Relaxed structures: Cd7S3Se2Te2

In Cd7S3Se2Te2, one Te atom in 4 was replaced by As, Br or Sb. All runs used one cell of 28 atoms, in which the atoms and the lattice relaxed.

Cd7S3Se2Te2 (Imm2), relaxed in r2SCAN:
{"group": "Imm2", "cell": {"a": 4.346, "b": 30.514, "c": 6.105}, "sites": [["Cd", "2a", 0, 0, 0.9778], ["Cd", "4d", 0, 0.1362, 0.0353], ["Cd", "4d", 0, 0.2824, 0.9983], ["Cd", "4d", 0, 0.4355, 0.9798], ["S", "2b", 0, 0.5, 0.2487], ["S", "4d", 0, 0.0646, 0.2504], ["Se", "4d", 0, 0.2123, 0.2509], ["Te", "4d", 0, 0.3604, 0.2472]]}

Cd7S3Se2Te2 (Imm2), relaxed in PBEsol:
{"group": "Imm2", "cell": {"a": 4.303, "b": 30.213, "c": 6.055}, "sites": [["Cd", "2b", 0, 0.5, 0.9777], ["Cd", "4d", 0, 0.0646, 0.9799], ["Cd", "4d", 0, 0.2177, 0.9985], ["Cd", "4d", 0, 0.364, 0.0348], ["S", "2a", 0, 0, 0.2488], ["S", "4d", 0, 0.4354, 0.2507], ["Se", "4d", 0, 0.2879, 0.2508], ["Te", "4d", 0, 0.1397, 0.247]]}

Cd7S3Se2Te2 (Imm2), relaxed in HSE03:
{"group": "Imm2", "cell": {"a": 4.352, "b": 30.572, "c": 6.129}, "sites": [["Cd", "2a", 0, 0, 0.9793], ["Cd", "4d", 0, 0.1364, 0.0342], ["Cd", "4d", 0, 0.2824, 0.9981], ["Cd", "4d", 0, 0.4354, 0.9806], ["S", "2b", 0, 0.5, 0.2483], ["S", "4d", 0, 0.0649, 0.2502], ["Se", "4d", 0, 0.2123, 0.2509], ["Te", "4d", 0, 0.3603, 0.2472]]}

Cd7S3Se2Te2 (Imm2), relaxed in HSE06:
{"group": "Imm2", "cell": {"a": 4.348, "b": 30.543, "c": 6.123}, "sites": [["Cd", "2a", 0, 0, 0.9792], ["Cd", "4d", 0, 0.1364, 0.0342], ["Cd", "4d", 0, 0.2824, 0.9982], ["Cd", "4d", 0, 0.4354, 0.9806], ["S", "2b", 0, 0.5, 0.2483], ["S", "4d", 0, 0.0649, 0.2501], ["Se", "4d", 0, 0.2123, 0.2509], ["Te", "4d", 0, 0.3603, 0.2472]]}

As substituting for Te in Cd7S3Se2Te2 (Imm2), 1 in 4, relaxed in r2SCAN:
28
Lattice="-4.2061 -0.0006 6.2181 -4.206 0.0006 -6.2181 -2.1031 -15.1998 3.1103" pbc="T T T"
Cd -6.321 -15.16 -2.989
Cd -6.311 -1.9 -2.998
Te -4.206 -10.953 -1.563
Se -4.206 -6.463 -1.536
S -4.204 -1.96 -1.53
Cd -4.202 -4.147 -0.261
Cd -8.413 -13.054 0.031
Cd -4.205 -8.606 0.025
Cd -4.206 -13.221 0.126
S -6.319 -13.209 1.563
Se -6.333 -8.779 1.562
Se -2.079 -8.775 1.565
Te -6.31 -4.256 1.606
Te -2.102 -4.239 1.615
Cd -6.122 -11.068 2.941
Cd -2.291 -11.067 2.942
Cd -6.296 -6.666 3.103
Cd -2.116 -6.656 3.1
Cd -6.298 -15.157 3.229
Cd -6.308 -1.933 3.216
S -8.412 -15.186 4.688
S -4.206 -15.156 4.704
As -4.207 -10.962 4.716
Se -4.206 -6.494 4.706
S -4.208 -1.968 4.692
Cd -4.21 -4.165 5.951
Cd -4.207 -8.784 6.106
S -6.299 -13.211 7.783

As substituting for Te in Cd7S3Se2Te2 (Imm2), 1 in 4, relaxed in PBEsol:
28
Lattice="-4.1642 0.0014 6.1655 -4.1642 -0.0012 -6.1656 -2.082 -15.0504 3.0795" pbc="T T T"
Cd -6.258 -15.015 -2.968
Cd -6.248 -1.892 -2.975
Te -4.164 -10.844 -1.558
Se -4.164 -6.397 -1.526
S -4.163 -1.938 -1.52
Cd -4.161 -4.102 -0.258
Cd -8.328 -12.937 0.032
Cd -4.163 -8.523 0.019
Cd -4.164 -13.087 0.116
S -6.256 -13.083 1.544
Se -6.27 -8.697 1.548
Se -2.058 -8.693 1.55
Te -6.247 -4.213 1.592
Te -2.082 -4.199 1.6
Cd -6.058 -10.965 2.912
Cd -2.269 -10.964 2.912
Cd -6.232 -6.596 3.072
Cd -2.096 -6.588 3.071
Cd -6.234 -15.011 3.198
Cd -6.245 -1.916 3.186
S -8.328 -15.035 4.642
S -4.166 -1.943 4.649
S -4.164 -15.007 4.661
As -4.164 -10.853 4.68
Se -4.164 -6.423 4.667
Cd -4.168 -4.114 5.904
Cd -4.165 -8.685 6.055
S -6.236 -13.082 7.711

Br substituting for Te in Cd7S3Se2Te2 (Imm2), 1 in 4, relaxed in r2SCAN:
28
Lattice="-4.3432 -0.0013 6.1422 -4.3408 0.0005 -6.1405 -2.1731 -15.3029 3.0734" pbc="T T T"
Cd -4.336 -0.034 -6.018
Cd -6.514 -1.96 -2.972
Se -4.343 -6.477 -1.558
S -4.346 -1.97 -1.558
Te -4.344 -11.031 -1.46
Cd -4.345 -4.145 -0.235
Cd -4.342 -8.592 -0.015
Cd -4.343 -13.386 0.125
Cd -8.685 -8.562 0.118
Cd -4.348 -0.025 0.129
Cd -8.686 -13.441 0.226
Se -6.484 -8.829 1.55
Te -6.517 -4.275 1.53
Te -2.167 -4.258 1.523
S -6.514 -0.013 1.534
S -6.495 -13.297 1.559
Se -2.201 -8.823 1.55
Cd -6.583 -11.13 2.844
Cd -2.108 -11.129 2.84
Cd -6.518 -6.634 3.066
Cd -2.169 -6.621 3.059
Cd -6.514 -1.987 3.189
S -4.344 -15.258 4.603
Se -4.342 -6.545 4.587
S -4.339 -1.989 4.585
Br -4.343 -11.048 4.66
Cd -4.34 -4.186 5.885
S -6.534 -13.302 7.702

Br substituting for Te in Cd7S3Se2Te2 (Imm2), 1 in 4, relaxed in PBEsol:
28
Lattice="-4.3009 -0.0024 6.0858 -4.2984 0.0015 -6.084 -2.1519 -15.1523 3.0477" pbc="T T T"
Cd -4.293 -0.033 -5.962
Cd -6.451 -1.94 -2.944
Se -4.301 -6.401 -1.544
S -4.303 -1.946 -1.544
Te -4.302 -10.918 -1.44
Cd -4.303 -4.095 -0.226
Cd -4.299 -8.499 -0.018
Cd -4.3 -13.251 0.124
Cd -8.6 -8.487 0.112
Cd -4.306 -0.021 0.129
Cd -8.601 -13.299 0.221
S -6.431 -13.169 1.545
Se -6.418 -8.747 1.534
Se -2.182 -8.742 1.536
Te -6.454 -4.234 1.519
Te -2.145 -4.217 1.513
S -6.45 -0.015 1.52
Cd -6.516 -11.025 2.828
Cd -2.091 -11.025 2.824
Cd -6.454 -6.574 3.036
Cd -2.148 -6.561 3.029
Cd -6.45 -1.97 3.161
Se -4.3 -6.478 4.545
S -4.297 -1.971 4.543
S -4.301 -15.109 4.562
Br -4.301 -10.943 4.617
Cd -4.299 -4.144 5.835
S -6.471 -13.175 7.632

Br substituting for Te in Cd7S3Se2Te2 (Imm2), 1 in 4, relaxed in HSE06:
28
Lattice="-4.3488 -0.002 6.1667 -4.3484 0.0021 -6.1663 -2.1743 -15.3017 3.0884" pbc="T T T"
Cd -4.344 -0.029 -6.045
Cd -6.523 -1.968 -2.98
Se -4.349 -6.483 -1.567
S -4.351 -1.982 -1.56
Te -4.35 -11.03 -1.482
Cd -4.351 -4.154 -0.226
Cd -4.348 -8.603 -0.018
Cd -4.348 -13.377 0.126
Cd -8.697 -8.544 0.122
Cd -4.352 -0.024 0.126
Cd -8.697 -13.451 0.232
Se -6.493 -8.819 1.548
Se -2.204 -8.818 1.549
Te -6.525 -4.274 1.537
Te -2.172 -4.265 1.532
S -6.523 -0.012 1.542
S -6.503 -13.291 1.565
Cd -6.588 -11.123 2.853
Cd -2.112 -11.124 2.852
Cd -6.525 -6.63 3.082
Cd -2.172 -6.624 3.078
Cd -6.523 -1.984 3.201
S -4.348 -15.268 4.629
Se -4.348 -6.535 4.604
S -4.346 -1.997 4.606
Br -4.35 -11.035 4.672
Cd -4.346 -4.182 5.928
S -6.543 -13.295 7.732

Sb substituting for Te in Cd7S3Se2Te2 (Imm2), 1 in 4, spin-polarized, relaxed in r2SCAN:
28
Lattice="-4.2286 0.0006 6.2326 -4.2352 -0.0001 -6.2372 -2.1136 -15.2888 3.1155" pbc="T T T"
Cd -6.361 -15.269 -2.988
Cd -6.346 -1.973 -2.994
Te -4.234 -11.022 -1.564
Se -4.233 -6.5 -1.541
S -4.229 -1.997 -1.534
Cd -4.228 -4.182 -0.243
Cd -4.237 -8.648 0.014
Cd -8.458 -13.271 0.055
Cd -4.232 -13.32 0.11
Cd -4.217 -0.001 0.128
S -6.348 -13.346 1.561
Se -6.363 -8.778 1.569
Se -2.105 -8.784 1.567
Te -6.347 -4.265 1.605
Te -2.118 -4.28 1.613
S -6.347 0.001 1.578
S -2.115 -0.035 1.595
Cd -6.251 -11.139 2.837
Cd -2.201 -11.133 2.841
Cd -6.331 -6.663 3.123
Cd -2.127 -6.673 3.127
Cd -6.346 -1.952 3.226
Sb -4.234 -11.002 4.741
Se -4.23 -6.438 4.709
S -4.233 -1.963 4.696
Cd -4.232 -4.13 6.002
Cd -4.225 -8.657 6.169
S -6.342 -13.33 7.794

Sb substituting for Te in Cd7S3Se2Te2 (Imm2), 1 in 4, spin-polarized, relaxed in PBEsol:
28
Lattice="-4.1872 0.0007 6.1813 -4.1881 -0.0008 -6.1821 -2.0938 -15.145 3.0888" pbc="T T T"
Cd -6.296 -15.126 -2.96
Cd -6.28 -1.96 -2.969
Te -4.188 -10.917 -1.55
Se -4.187 -6.436 -1.525
S -4.184 -1.975 -1.521
Cd -4.184 -4.138 -0.239
Cd -4.189 -8.569 0.013
Cd -8.374 -13.152 0.059
Cd -4.188 -13.19 0.107
Cd -4.174 -0.003 0.128
S -6.284 -13.222 1.548
Se -6.296 -8.706 1.559
Se -2.08 -8.707 1.556
Te -6.28 -4.228 1.595
Te -2.095 -4.243 1.601
S -6.281 0.002 1.566
S -2.094 -0.033 1.584
Cd -6.19 -11.043 2.817
Cd -2.184 -11.036 2.818
Cd -6.268 -6.603 3.095
Cd -2.107 -6.612 3.1
Cd -6.282 -1.937 3.198
Sb -4.188 -10.893 4.71
Se -4.188 -6.369 4.671
S -4.191 -1.939 4.655
Cd -4.191 -4.08 5.953
Cd -4.186 -8.561 6.119
S -6.279 -13.209 7.728
